Relaxed structures from a DFT study of interstitial As in MgAl2O4 (Fd-3m)

They can include metastable forms and reference structures, such as a clean host or a free molecule. Learned potentials proposed many of the starting structures, and made any amorphous part.

A periodic cell (Al52AsMg26O104, charge +5), relaxed in r2SCAN:
183
Lattice="12.1271 4.0424 0 4.0424 0 12.1271 0 -12.1271 4.0424" pbc="T T T"
Mg 9.096 1.008 1.027
O 1.895 -2.14 1.876
O 10.034 -2.142 1.918
O 4.17 0.121 1.892
O 12.218 0.107 1.871
Al 2 -4.04 2.004
Al 8.085 -2.021 2.026
Al 6.084 -0.012 2.021
O 3.881 -4.168 2.098
O 6.17 -1.907 2.105
O 7.969 -0.11 2.118
Al 12.103 1.99 2.108
O 10.208 2.121 2.151
Mg 7.062 -5.034 3.028
Mg 3.007 -0.99 3.007
Mg 11.109 -0.993 3.054
O 6.174 -8.219 3.927
O 3.905 -5.935 3.916
O 2.099 -4.11 3.889
O 7.968 -1.914 3.919
O 6.168 -0.097 3.909
Al 8.063 -8.104 4.027
O 12.337 -5.999 3.991
O 10.264 -4.204 3.951
Al 4.053 -4.002 4.027
Al 6.058 -2.011 4.029
Al 8.078 0 4.038
O 12.008 2.115 3.97
As 2.116 -10.113 4.136
O 1.973 -8.266 4.114
O 10.192 -7.945 4.143
O 8.167 -6.21 4.13
Al 9.965 -6.054 4.07
Al 2.039 -5.911 4.059
Al 12.086 -4.001 4.084
O 5.937 -3.922 4.129
O 12.305 -2.168 4.121
O 4.141 -2.11 4.128
O 8.18 1.919 4.147
Al 10.092 2.014 4.067
O 3.91 -10.218 4.152
O 1.922 0.122 4.165
O 9.98 0.107 4.158
Mg 0.155 -11.971 4.446
Mg 5.026 -7.091 5.021
Mg 5.04 0.993 5.025
Mg 9.067 -3.036 5.051
Mg 13.133 1.031 5.091
O 5.943 -10.191 5.887
O 2.135 -10.008 5.928
O 8.218 -7.994 5.91
O 1.946 -6.206 5.892
O 9.989 -6.177 5.935
O 4.135 -3.92 5.928
O 12.277 -3.94 5.932
O 5.944 -2.127 5.943
O 8.165 0.118 5.946
Al 6.051 -4.045 6.046
O 9.974 1.908 5.96
Al 8.093 2.02 6.037
Al 4.115 -10.109 6.125
Al 2.037 -8.037 6.139
Al 8.051 -6.074 6.077
Al 4.052 -2.013 6.051
Al 12.104 -2.019 6.072
O 10.212 -1.935 6.146
O 12.01 -0.14 6.144
Al 10.082 -0.01 6.06
Al 14.148 4.041 6.088
O 3.918 -8.213 6.181
Al 10.078 -8.098 6.15
O 6.153 -5.971 6.151
O 7.961 -4.176 6.153
O 2.15 -1.892 6.175
O 3.949 -0.088 6.2
O 11.99 -8.228 6.252
Mg 7.083 -9.09 7.054
Mg 11.127 -5.069 7.074
Mg 3.043 -5.048 7.054
Mg 7.074 -1.019 7.057
O 12.01 -1.937 7.947
O 3.878 -10.023 7.952
O 2.108 -8.258 7.96
O 10.197 -8.197 8.016
O 7.955 -5.975 7.968
O 6.163 -4.168 7.958
O 3.947 -1.895 7.998
O 10.19 -0.133 7.958
Al 14.125 1.988 8.04
Al 4.042 -8.088 8.092
Al 12.126 -8.082 8.113
Al 6.045 -6.066 8.059
Al 8.077 -4.056 8.073
Al 10.092 -2.036 8.074
Al 4.036 -0.023 8.074
Al 12.1 -0.017 8.057
O 14.013 0.082 8.14
O 12.212 1.893 8.145
Al 1.997 -10.137 8.199
O 5.936 -7.988 8.172
O 4.125 -6.191 8.18
O 12.256 -6.169 8.207
O 9.984 -3.941 8.188
O 8.165 -2.135 8.202
O 5.975 0.158 8.246
Mg 9.081 -7.062 9.117
Mg 13.109 -3.051 9.085
Mg 5.067 -3.047 9.078
Mg 9.086 1.01 9.094
O 13.964 1.84 9.902
O 4.148 -7.985 10.003
O 12.253 -7.969 10.009
O 5.92 -6.186 9.997
O 14.049 -6.18 10.044
O 8.174 -3.928 10
O 9.977 -2.135 10.004
Al 14.097 -0.036 10.048
O 12.198 0.087 9.958
Al 12.1 1.994 10.043
Al 6.053 -8.062 10.053
Al 12.116 -6.063 10.128
Al 4.003 -6.043 10.058
Al 10.107 -4.049 10.103
Al 8.1 -2.046 10.091
Al 6.107 -0.052 10.065
O 4.197 0.127 10.124
O 6.142 -9.963 10.18
O 7.929 -8.18 10.239
O 10.218 -5.951 10.221
O 12.021 -4.156 10.226
O 3.899 -4.112 10.189
O 14.224 -1.916 10.182
O 10.214 2.127 10.218
O 6.144 -1.888 10.284
O 7.957 -0.12 10.257
Mg 15.027 2.9 10.922
Mg 3.045 -9.106 11.134
Mg 11.114 -9.096 11.089
Mg 7.08 -5.086 11.088
Mg 11.123 -1.027 11.106
O 3.847 -5.89 11.937
Al 6.084 -10.117 11.978
O 7.944 -9.996 12.013
O 12.029 -5.94 12.03
O 10.218 -4.145 12.02
O 14.224 -0.074 11.981
O 12.07 2.136 11.992
O 14.284 -8.189 12.063
Al 8.159 -8.071 12.097
Al 10.125 -6.05 12.12
Al 3.969 -4.029 12.084
Al 12.124 -4.044 12.127
Al 6.072 -2.182 12.135
Al 14.104 -2.004 12.098
O 7.914 -1.898 12.053
Al 8.164 -0.063 12.143
O 6.135 0.166 12.079
Al 10.215 2.035 12.092
O 6.154 -8.227 12.21
O 10.027 -7.967 12.223
O 8.204 -6.165 12.227
O 5.9 -3.993 12.22
O 12.242 -2.137 12.247
O 4.164 -1.971 12.226
O 9.986 0.161 12.203
O 4.22 -10.216 12.303
O 14.078 -3.938 12.264
Mg 4.856 -6.95 13.014
Mg 13.128 -7.061 13.141
Mg 9.097 -3.047 13.141
O 8.263 -7.942 14.009
O 10.025 -6.16 14.032
Al 4.012 -10.113 14.124
Al 10.12 -8.083 14.137
Al 8.159 -6.033 14.126
Al 14.135 -4.024 14.142
O 12.265 -3.94 14.056
O 4.058 -8.226 14.302
Mg 6.461 -8.25 14.305
O 12.043 -8.205 14.264
O 6.154 -6.122 14.278
O 14.316 -5.962 14.325
O 6.013 -10.182 14.367

A periodic cell (Al52AsMg26O104, charge -2, atomic moments summing to 0.7 μB), relaxed in r2SCAN:
183
Lattice="12.1271 4.0424 0 4.0424 0 12.1271 0 -12.1271 4.0424" pbc="T T T"
Mg 9.092 1.016 1.017
O 4.172 0.071 1.844
O 1.896 -2.061 1.904
O 9.977 -2.107 1.897
O 12.215 0.18 1.902
Al 2.008 -3.965 2.004
Al 8.094 -1.999 2.027
Al 6.103 -0.045 1.978
Al 12.108 2.071 2.036
O 3.916 -4.072 2.094
O 10.187 2.14 2.139
O 6.194 -1.924 2.153
O 7.997 -0.111 2.152
Mg 7.136 -4.978 2.996
Mg 11.023 -0.886 2.972
Mg 2.998 -0.954 3.061
O 6.28 -8.232 3.86
O 11.993 -5.891 3.926
O 3.876 -5.813 3.858
O 10.128 -4.122 3.873
O 2.106 -4.025 3.874
Al 11.991 -3.877 3.929
O 7.97 -1.898 3.95
O 6.154 -0.098 3.921
Al 8.136 -8.087 4.016
O 1.709 -7.812 3.957
Al 10.12 -6.037 4.05
Al 1.933 -5.948 4.028
Al 4.004 -3.969 4.014
O 11.964 2.128 3.961
O 4.166 -2.087 4.15
Al 6.072 -2.01 4.053
O 12.102 -1.984 4.057
Al 8.048 0.032 4.063
Al 10.047 2.038 4.055
O 10.008 -7.949 4.158
O 8.164 -6.16 4.157
O 5.956 -3.942 4.152
O 1.815 0.112 4.207
O 9.93 0.154 4.176
O 8.124 1.944 4.159
Mg 5.441 -6.672 4.58
Mg 1.062 -11.026 5.122
O 2.715 -9.863 5.089
Mg 9.11 -3.002 5.079
Mg 5.037 1.007 5.077
Mg 13.101 1.008 5.083
Al 1.71 -8.388 5.742
O 1.731 -5.853 5.843
O 12.056 -3.742 5.815
O 5.994 -10.29 5.892
O 8.194 -7.967 5.941
O 4.165 -3.917 5.948
As 3.962 -7.82 6.003
O 10.001 -6.15 5.959
O 5.967 -2.12 5.955
Al 12.064 -1.906 6.007
O 8.135 0.141 5.972
O 9.924 1.941 5.98
Al 4.14 -10.23 6.114
Al 10.103 -8.069 6.079
Al 8.118 -6.047 6.079
Al 6.075 -4.023 6.086
Al 4.05 -2.02 6.073
Al 10.035 0.051 6.12
Al 14.102 3.993 6.112
O 11.987 -8.186 6.205
O 6.229 -5.906 6.176
O 7.995 -4.135 6.179
O 2.152 -1.94 6.175
O 10.152 -1.832 6.197
O 3.921 -0.117 6.184
O 11.908 -0.012 6.206
O 13.188 -5.724 6.663
Mg 6.996 -9.044 7.043
Mg 3.037 -5.133 7.029
Mg 11.294 -5.113 7.072
Mg 7.071 -1.006 7.113
O 3.8 -10.132 7.957
O 10.147 -8.218 7.993
O 7.979 -5.965 7.989
O 6.185 -4.158 7.983
O 3.962 -1.92 7.972
O 11.988 -1.885 7.979
O 10.17 -0.079 8.039
Al 6.053 -6.076 8.111
Al 8.114 -4.066 8.077
Al 10.094 -2.022 8.09
Al 4.037 0.006 8.092
Al 12.117 0.007 8.093
Al 14.188 1.979 8.078
Al 12.048 -8.101 8.177
O 10.027 -3.964 8.191
O 8.187 -2.173 8.181
O 5.931 0.122 8.198
O 14.071 0.082 8.193
O 12.3 1.896 8.185
Al 1.81 -10.057 8.262
Al 3.949 -8.137 8.319
O 5.961 -7.981 8.304
O 4.156 -6.137 8.306
O 2.16 -8.285 8.514
O 11.959 -6.282 8.515
Mg 9.099 -7.06 9.136
Mg 5.044 -3.062 9.092
Mg 13.07 -2.989 9.176
Mg 9.052 1.054 9.225
O 5.976 -6.143 10.05
O 8.188 -3.951 9.993
O 9.984 -2.159 9.991
O 4.14 0.126 9.997
O 12.276 0.103 9.988
O 14.089 1.898 9.992
Al 8.042 -10.078 10.133
O 12.199 -8.091 10.132
O 4.217 -7.963 10.146
Al 10.09 -4.064 10.118
Al 8.051 -2.06 10.078
O 7.932 -0.221 10.12
Al 6.044 0.001 10.109
Al 14.168 -0.006 10.103
Al 12.21 2.038 10.068
O 10.383 2.148 10.088
Al 6.093 -8.051 10.179
O 13.951 -6.276 10.159
Al 4.062 -6.036 10.172
O 6.132 -1.935 10.207
O 6.149 -9.981 10.257
O 7.976 -8.174 10.281
Al 12.032 -6.143 10.274
O 11.962 -4.164 10.28
O 3.937 -4.136 10.252
O 14.26 -1.89 10.257
O 10.124 -5.958 10.354
Mg 2.98 -9.091 11.113
Mg 11.151 -1.047 11.056
Mg 15.164 3.058 11.119
Mg 11.052 -9.163 11.214
Mg 7.078 -5.02 11.162
O 14.28 -8.244 12.05
O 7.96 -1.915 11.981
O 6.163 -0.113 11.993
O 14.254 -0.091 12.033
Al 8.124 -0.015 12.024
Al 10.206 1.962 12.027
O 12.084 2.12 11.982
O 7.962 -9.989 12.059
O 6.182 -8.178 12.077
O 3.93 -5.92 12.059
O 11.961 -5.939 12.123
O 10.184 -4.126 12.07
Al 4.029 -3.997 12.143
Al 12.091 -4.011 12.132
Al 6.04 -1.979 12.118
Al 14.143 -1.999 12.135
O 4.13 -10.203 12.247
Al 6.05 -10.089 12.171
Al 8.069 -8.085 12.208
Al 10.053 -6.029 12.213
O 5.936 -3.882 12.236
O 14.002 -3.92 12.223
O 4.13 -2.095 12.243
O 12.235 -2.113 12.234
O 10.102 -0.005 12.242
O 9.977 -7.944 12.286
O 8.167 -6.154 12.3
Mg 13.177 -7.074 13.113
Mg 9.082 -2.965 13.133
Mg 5.05 -7.052 13.174
O 12.234 -3.886 14.016
O 5.943 -10.199 14.062
Al 10.138 -8.106 14.14
O 8.183 -7.959 14.104
O 9.977 -6.159 14.141
Al 14.113 -4.04 14.103
Al 4.043 -10.083 14.164
O 3.85 -8.165 14.192
O 12.099 -8.176 14.238
Al 8.018 -6.023 14.156
O 6.131 -5.853 14.226
O 14.237 -5.945 14.256
Mg 7.088 -9.139 15.351
O 8.498 -10.41 15.734

A periodic cell (Al52AsMg26O104, atomic moments summing to 0.6 μB), relaxed in r2SCAN:
183
Lattice="12.1271 4.0424 0 4.0424 0 12.1271 0 -12.1271 4.0424" pbc="T T T"
Mg 9.086 1.031 1.013
O 9.996 -2.156 1.883
O 1.891 -2.102 1.932
O 4.174 0.095 1.892
O 12.223 0.141 1.921
Al 2.018 -4.018 2.015
Al 8.081 -2.029 2.006
Al 6.081 -0.019 1.991
Al 12.109 2.05 2.026
O 3.925 -4.136 2.112
O 6.181 -1.928 2.123
O 7.987 -0.126 2.118
O 10.197 2.163 2.13
Mg 7.05 -5.056 3.026
Mg 3.039 -0.988 3.022
Mg 11.093 -0.99 2.997
O 6.163 -8.206 3.929
Al 2.069 -6.094 3.939
O 3.964 -5.951 3.856
O 11.999 -5.948 3.931
O 2.133 -4.149 3.896
O 10.214 -4.138 3.918
O 7.983 -1.928 3.925
O 6.185 -0.127 3.915
O 12.002 2.182 3.919
Al 8.069 -8.073 4.048
Al 4.026 -4.045 4.033
Al 12.133 -4.042 4.01
Al 6.059 -2.032 4.031
Al 8.081 -0.007 4.026
Al 10.087 2.043 4.031
O 4.18 -10.243 4.134
O 1.899 -8.022 4.061
Al 10.09 -6.041 4.054
O 5.933 -3.932 4.145
O 4.141 -2.122 4.143
O 12.252 -2.122 4.053
O 9.969 0.124 4.119
O 8.168 1.913 4.144
O 9.982 -7.94 4.166
O 8.18 -6.156 4.152
O 1.916 0.143 4.15
Mg 1 -11.107 5.038
Mg 5.033 -7.062 5.017
Mg 5.076 1.003 5.018
Mg 13.19 1.094 4.978
Mg 9.099 -3.036 5.071
O 2.061 -6.226 5.735
O 5.978 -10.242 5.934
O 12.265 -3.879 5.906
O 5.93 -2.136 5.938
Al 12.213 -1.925 5.887
O 8.197 0.1 5.948
O 9.963 1.938 5.938
Al 4.066 -10.127 6.034
Al 2.053 -8.082 5.999
O 8.18 -7.956 5.954
O 9.983 -6.128 5.968
O 4.101 -3.939 5.952
Al 10.114 0.025 6.03
O 11.968 0.05 6.013
O 2.143 -10.007 6.129
O 3.972 -8.233 6.122
Al 10.092 -8.045 6.07
Al 8.058 -6.048 6.063
Al 6.009 -4.054 6.057
Al 4.03 -2.018 6.053
O 12.001 -8.16 6.168
O 6.139 -5.959 6.155
O 7.931 -4.146 6.177
O 10.276 -1.901 6.173
O 2.142 -1.848 6.164
O 3.942 -0.06 6.162
Mg 7.038 -1.01 7.045
Mg 7.059 -9.091 7.058
Mg 2.867 -5.096 7.109
Mg 11.124 -4.965 7.097
O 12.873 -1.464 7.525
O 3.957 -10.034 7.935
O 2.212 -8.243 7.917
Al 2.029 -10.109 8.022
O 10.196 -8.17 7.977
Al 4.057 -8.108 8.026
O 7.888 -5.991 7.968
O 6.11 -4.168 7.968
O 3.974 -1.838 7.961
O 10.282 -0.122 7.953
Al 12.216 0.176 7.978
Al 12.111 -8.05 8.068
Al 6.005 -6.078 8.063
Al 7.987 -4.091 8.105
Al 9.924 -2.037 8.083
Al 4.087 0.008 8.088
Al 14.2 2.129 8.11
O 5.92 -8.003 8.207
O 4.126 -6.186 8.189
O 12.228 -6.158 8.193
O 9.82 -4.055 8.242
O 8.105 -2.144 8.196
O 5.982 0.106 8.205
O 14.197 0.33 8.235
O 12.265 2.012 8.176
As 12.097 -2.595 8.657
Mg 9.038 -7.076 9.078
Mg 5.024 -3.013 9.082
Mg 9.117 0.983 9.085
Mg 13.826 -3.717 9.768
O 12.274 0.153 9.933
O 4.035 -7.995 10.001
O 12.258 -7.955 9.99
O 5.915 -6.212 10.004
O 14.032 -6.052 9.984
O 8.069 -3.97 10.021
O 4.162 0.109 10.014
O 14.036 2.003 10.034
Al 2.043 -12.088 10.092
Al 8.071 -10.107 10.094
Al 6.037 -8.106 10.11
Al 12.06 -6.105 10.127
Al 4.056 -6.022 10.119
O 9.832 -2.196 10.105
Al 8.002 -2.054 10.148
Al 6.068 -0.001 10.119
Al 14.18 0.055 10.096
Al 12.142 2.051 10.11
O 6.154 -10.009 10.224
O 7.942 -8.206 10.213
O 10.149 -6.018 10.247
Al 9.975 -4.109 10.158
O 6.131 -1.903 10.232
O 7.97 -0.125 10.21
O 10.227 2.12 10.203
O 11.921 -4.285 10.338
O 3.963 -4.116 10.251
O 14.34 -1.869 10.261
Mg 11.141 -1.05 11.022
Mg 11.1 -9.069 11.082
Mg 3.139 -9.226 11.236
Mg 7.002 -5.088 11.159
Mg 15.164 3.072 11.156
O 7.982 -10.013 12.014
O 6.153 -8.218 12.015
O 14.291 -8.116 12.004
O 7.92 -1.907 12.047
O 6.17 -0.095 12.021
O 14.255 -0.08 12.027
O 12.018 2.141 12.017
Al 8.076 -8.101 12.124
Al 10.082 -6.106 12.145
O 11.979 -6.017 12.061
O 3.952 -5.931 12.053
O 10.149 -4.204 12.064
Al 4.039 -4.019 12.147
O 14.027 -3.946 12.12
Al 14.151 -1.981 12.129
Al 8.098 -0.015 12.113
Al 10.122 1.999 12.112
Al 6.101 -10.127 12.151
O 9.977 -8.003 12.239
O 8.171 -6.2 12.232
Al 12.057 -4.082 12.165
O 12.226 -2.152 12.229
Al 6.035 -1.998 12.15
O 10.024 0.078 12.205
O 4.221 -10.257 12.295
O 5.937 -3.906 12.256
O 4.139 -2.103 12.26
Mg 5.055 -7.082 13.141
Mg 9.071 -3.012 13.13
Mg 13.128 -7.089 13.166
O 8.189 -7.988 14.026
O 9.988 -6.193 14.036
O 12.246 -3.954 14.027
O 5.973 -10.23 14.055
Al 8.094 -6.054 14.117
Al 14.149 -4.053 14.133
Al 4.059 -10.123 14.178
O 3.916 -8.212 14.222
Al 10.094 -8.099 14.15
O 6.185 -5.942 14.206
O 14.259 -5.949 14.246
O 12.001 -8.183 14.274
Mg 7.11 -9.128 15.146

A periodic cell (Al52AsMg26O104, charge +2, atomic moments summing to 0.7 μB), relaxed in r2SCAN:
183
Lattice="12.1271 4.0424 0 4.0424 0 12.1271 0 -12.1271 4.0424" pbc="T T T"
Mg 9.262 0.841 0.789
O 1.897 -2.139 1.912
O 10 -2.116 1.896
O 4.128 0.103 1.919
O 12.217 0.1 1.897
Al 2.022 -4.046 2.028
Al 8.108 -2.031 2.006
Al 6.02 -0.061 2.02
Al 12.13 1.991 2.011
O 3.934 -4.146 2.135
O 6.205 -1.904 2.113
O 8.002 0.021 2.113
O 10.085 2.099 2.114
Mg 8.026 2.084 2.316
Mg 7.07 -5.037 3.027
Mg 3.008 -1.026 3.038
Mg 11.121 -1.017 3.041
O 6.182 -8.204 3.926
O 3.918 -5.932 3.931
O 12.008 -5.946 3.938
O 2.123 -4.142 3.934
O 10.205 -4.142 3.931
O 7.991 -1.894 3.905
O 6.186 -0.111 3.918
O 11.999 2.108 3.91
Al 8.108 -8.045 3.992
Al 2.009 -6.054 4.048
Al 10.114 -6.042 4.036
Al 4.037 -4.026 4.04
Al 12.118 -4.032 4.044
Al 6.064 -2.015 4.042
O 4.159 -2.119 4.142
Al 8.103 -0.037 4.117
O 1.894 0.103 4.149
Al 10.142 2 4.12
O 4.134 -10.213 4.167
O 1.901 -7.971 4.158
O 10.006 -7.96 4.154
O 8.189 -6.157 4.163
O 5.961 -3.914 4.15
O 12.232 -2.126 4.16
O 10.014 0.09 4.186
O 8.237 1.867 4.196
Mg 0.985 -11.127 5.044
Mg 5.012 -7.037 5.027
Mg 5.062 1.027 5.042
Mg 9.11 -3.004 5.051
Mg 13.133 1.009 5.059
O 5.936 -10.282 5.932
O 8.265 -7.961 5.926
O 5.958 -2.103 5.946
O 1.902 -6.17 5.962
O 10 -6.151 5.96
O 4.155 -3.911 5.952
O 12.214 -3.923 5.956
O 8.197 0.102 5.99
O 10.004 1.909 5.991
Al 3.94 -10.136 6.061
Al 1.967 -8.079 6.061
Al 10.165 -8.043 6.064
Al 8.111 -5.966 6.059
Al 6.06 -3.988 6.059
Al 4.037 -2.001 6.058
Al 12.12 -2.01 6.073
Al 10.113 -0.003 6.101
O 2.082 -10.005 6.182
O 3.868 -8.191 6.194
O 12.006 -8.233 6.162
O 6.165 -5.891 6.19
O 7.981 -4.106 6.182
O 2.127 -1.906 6.169
O 10.215 -1.904 6.194
O 3.928 -0.094 6.166
O 12.02 -0.103 6.19
As 6.377 -8.403 6.707
Mg 3.022 -5.033 7.059
Mg 11.117 -5.036 7.093
Mg 7.068 -1.007 7.1
O 3.914 -9.971 7.971
O 2.058 -8.204 7.986
O 10.214 -8.214 7.965
O 7.943 -5.943 7.97
O 6.175 -4.085 7.983
O 3.926 -1.897 7.971
O 12.011 -1.903 7.988
O 10.224 -0.106 8.002
Al 1.979 -10.122 8.095
Al 12.121 -8.097 8.096
Al 8.093 -4.007 8.1
Al 10.105 -2.016 8.102
Al 4.039 0.01 8.084
Al 12.128 -0.001 8.094
Al 14.152 2.029 8.083
Al 3.886 -8.051 8.153
O 4.129 -6.153 8.204
O 12.211 -6.193 8.195
Al 6.024 -5.912 8.151
O 9.989 -3.93 8.206
O 8.197 -2.115 8.213
O 5.949 0.112 8.206
O 14.04 0.117 8.192
O 12.247 1.908 8.211
O 5.857 -7.892 8.328
Mg 9.075 -7.088 9.085
Mg 5.045 -2.986 9.106
Mg 13.093 -3.031 9.113
Mg 9.089 1.008 9.101
O 4.126 -7.974 10.021
O 12.227 -7.99 9.995
O 5.949 -6.157 10.02
O 14.02 -6.179 9.994
O 8.186 -3.932 10.003
O 9.991 -2.139 10.009
O 4.148 0.115 9.999
O 12.258 0.108 10.03
O 14.044 1.895 10.026
Al 8.075 -10.099 10.123
Al 14.141 -8.086 10.11
Al 4.042 -6.068 10.122
Al 12.105 -6.077 10.112
Al 10.094 -4.052 10.117
Al 8.082 -2.018 10.119
Al 6.057 0.004 10.114
Al 14.187 -0.035 10.059
Al 12.147 2.004 10.096
O 6.164 -9.983 10.231
O 7.958 -8.189 10.232
Al 6.053 -8.081 10.207
O 10.197 -5.967 10.22
O 3.97 -4.169 10.189
O 12 -4.165 10.226
O 6.172 -1.901 10.233
O 14.272 -1.948 10.187
O 7.971 -0.103 10.23
O 10.245 2.112 10.229
Mg 3.015 -9.12 11.128
Mg 11.124 -9.095 11.141
Mg 7.091 -5.053 11.14
Mg 11.104 -1.022 11.113
Mg 15.171 3.042 11.112
O 14.358 -0.214 11.924
O 7.972 -9.996 12.031
O 14.253 -8.193 12.02
O 3.964 -5.991 12.009
O 12.007 -5.965 12.023
O 10.21 -4.159 12.026
O 7.971 -1.911 12.03
O 6.162 -0.113 12.029
Al 6.062 -10.116 12.147
O 6.175 -8.199 12.059
Al 8.091 -8.092 12.149
Al 10.101 -6.07 12.134
Al 4.095 -4.079 12.102
Al 12.117 -4.053 12.128
Al 14.179 -2.078 12.099
Al 6.06 -2.023 12.134
Al 8.063 -0.013 12.125
Al 10.064 1.998 12.076
O 4.15 -10.213 12.245
O 5.965 -3.933 12.244
O 14.03 -3.949 12.239
O 4.129 -2.151 12.239
O 12.251 -2.115 12.235
O 9.982 0.104 12.241
O 12.024 2.124 12.16
O 9.999 -7.985 12.257
O 8.197 -6.184 12.255
Mg 13.139 -7.074 13.136
Mg 9.095 -3.036 13.139
Mg 5.055 -7.08 13.168
O 12.237 -3.925 14.035
O 5.947 -10.217 14.052
Al 10.106 -8.084 14.147
O 8.203 -7.982 14.059
O 10.002 -6.182 14.053
Al 14.146 -4.044 14.149
Al 4.038 -10.104 14.151
Al 8.083 -6.06 14.155
O 3.921 -8.194 14.267
O 12.038 -8.223 14.272
O 14.248 -5.952 14.263
O 6.171 -5.948 14.267
Mg 7.055 -9.089 15.163

A periodic cell (Al52AsMg26O104, charge +4, atomic moments summing to 0.9 μB), relaxed in r2SCAN:
183
Lattice="12.1271 4.0424 0 4.0424 0 12.1271 0 -12.1271 4.0424" pbc="T T T"
Mg 9.105 1.012 1.039
O 1.908 -2.138 1.897
O 10.031 -2.124 1.912
O 4.19 0.124 1.917
O 12.226 0.112 1.882
Al 2.009 -4.041 2.014
Al 8.093 -2.016 2.031
Al 6.101 -0.013 2.041
O 3.895 -4.174 2.111
O 6.177 -1.903 2.119
O 7.979 -0.106 2.135
Al 12.115 2 2.103
O 10.217 2.125 2.163
Mg 7.093 -5.044 3.038
Mg 3.023 -0.993 3.024
Mg 11.114 -0.994 3.059
O 6.195 -8.212 3.941
O 12.08 -5.962 3.948
O 3.918 -5.946 3.928
O 10.238 -4.151 3.931
O 2.108 -4.138 3.899
O 7.972 -1.908 3.929
O 6.174 -0.097 3.929
Al 8.105 -8.091 4.031
Al 4.056 -4.022 4.036
Al 6.064 -2.018 4.039
O 12.019 2.123 3.969
O 10.171 -7.969 4.148
O 8.218 -6.201 4.134
Al 2.041 -5.965 4.066
Al 10.061 -6.038 4.06
Al 12.075 -4.01 4.083
O 5.95 -3.933 4.135
O 12.29 -2.157 4.141
O 4.149 -2.127 4.134
Al 8.085 0.004 4.054
Al 10.099 2.019 4.077
O 4.001 -10.224 4.207
As 2.208 -10.112 4.238
O 1.96 -8.134 4.157
O 1.93 0.127 4.164
O 9.988 0.111 4.167
O 8.185 1.921 4.168
Mg 0.177 -11.913 4.421
Mg 5.046 -7.088 5.034
Mg 9.072 -3.028 5.057
Mg 5.067 0.997 5.076
Mg 13.137 1.014 5.082
O 5.984 -10.191 5.922
O 8.229 -7.989 5.923
O 1.94 -6.179 5.928
O 10.002 -6.175 5.948
O 4.148 -3.929 5.936
O 5.951 -2.136 5.947
O 2.183 -9.989 6.032
O 12.278 -3.934 5.952
O 8.173 0.116 5.959
O 9.98 1.91 5.97
Al 10.09 -8.092 6.144
Al 8.08 -6.068 6.071
Al 6.064 -4.052 6.053
Al 4.053 -2.022 6.055
Al 12.105 -2.013 6.077
Al 10.087 -0.005 6.072
Al 8.088 2.021 6.068
Al 14.152 4.035 6.084
Al 4.174 -10.102 6.187
O 3.942 -8.204 6.207
O 12.005 -8.217 6.237
Al 2.044 -8.002 6.162
O 6.174 -5.973 6.162
O 7.972 -4.17 6.163
O 2.146 -1.906 6.169
O 10.211 -1.927 6.161
O 3.942 -0.109 6.191
O 12.008 -0.131 6.157
Mg 7.107 -9.071 7.083
Mg 11.132 -5.066 7.081
Mg 3.054 -5.038 7.071
Mg 7.079 -1.029 7.061
O 3.914 -10.01 7.999
O 2.128 -8.238 7.984
O 10.209 -8.193 8.016
O 7.971 -5.972 7.974
O 6.175 -4.167 7.968
O 3.938 -1.91 7.993
O 12.012 -1.93 7.959
O 10.195 -0.128 7.972
Al 14.125 1.989 8.04
Al 4.059 -8.075 8.122
Al 12.137 -8.077 8.107
Al 6.067 -6.066 8.077
Al 8.088 -4.056 8.081
Al 10.097 -2.033 8.083
Al 4.033 -0.028 8.073
Al 12.103 -0.013 8.066
Al 2.013 -10.129 8.193
O 5.951 -7.984 8.205
O 4.144 -6.181 8.194
O 12.266 -6.163 8.208
O 9.994 -3.94 8.197
O 8.177 -2.137 8.207
O 5.956 0.106 8.22
O 14.015 0.085 8.15
O 12.21 1.895 8.155
Mg 9.091 -7.063 9.124
Mg 5.08 -3.034 9.082
Mg 13.117 -3.038 9.098
Mg 9.095 1.016 9.107
O 13.968 1.845 9.906
O 4.154 -7.967 10.026
O 12.255 -7.967 10.006
O 5.935 -6.176 10.014
O 14.051 -6.179 10.041
O 8.186 -3.931 10.005
O 9.986 -2.134 10.009
O 12.204 0.091 9.968
Al 6.061 -8.066 10.106
Al 12.125 -6.061 10.129
Al 4.019 -6.03 10.074
Al 10.113 -4.048 10.11
Al 8.104 -2.045 10.097
Al 6.106 -0.035 10.055
Al 14.106 -0.026 10.056
O 4.178 0.108 10.126
Al 12.106 1.999 10.053
O 6.152 -9.964 10.239
O 7.945 -8.178 10.25
O 10.225 -5.951 10.226
O 12.026 -4.151 10.229
O 3.909 -4.1 10.194
O 14.236 -1.902 10.189
O 10.22 2.128 10.237
O 6.166 -1.89 10.278
O 7.976 -0.116 10.264
Mg 15.031 2.887 10.947
Mg 3.039 -9.1 11.137
Mg 11.119 -9.091 11.096
Mg 7.089 -5.072 11.108
Mg 11.125 -1.021 11.109
O 3.86 -5.873 11.948
O 7.964 -9.993 12.027
O 12.033 -5.937 12.03
O 10.225 -4.145 12.025
O 14.235 -0.06 11.987
O 12.083 2.138 12.002
Al 6.079 -10.128 12.082
O 14.273 -8.205 12.051
Al 8.158 -8.073 12.111
Al 10.133 -6.051 12.13
Al 3.988 -4.009 12.093
Al 12.131 -4.036 12.13
Al 6.087 -2.129 12.146
Al 14.112 -1.99 12.105
O 7.951 -1.914 12.056
O 6.176 0.052 12.073
Al 10.23 2.041 12.115
O 6.166 -8.199 12.191
O 10.032 -7.968 12.238
O 8.216 -6.164 12.239
O 5.914 -3.965 12.229
O 12.243 -2.122 12.247
O 4.169 -1.976 12.24
Al 8.188 -0.084 12.152
O 10.009 0.159 12.226
O 4.171 -10.241 12.27
O 14.073 -3.916 12.254
Mg 4.882 -6.938 13.016
Mg 13.133 -7.064 13.135
Mg 9.112 -3.057 13.158
O 8.255 -7.95 14.027
O 10.029 -6.162 14.047
O 12.257 -3.924 14.048
O 5.969 -10.213 14.106
Al 4.003 -10.11 14.113
Al 8.155 -6.043 14.14
Al 14.137 -4.017 14.138
Al 10.124 -8.083 14.153
Mg 6.443 -8.306 14.334
O 4.059 -8.202 14.283
O 12.048 -8.206 14.266
O 6.166 -6.111 14.276
O 14.286 -5.934 14.275
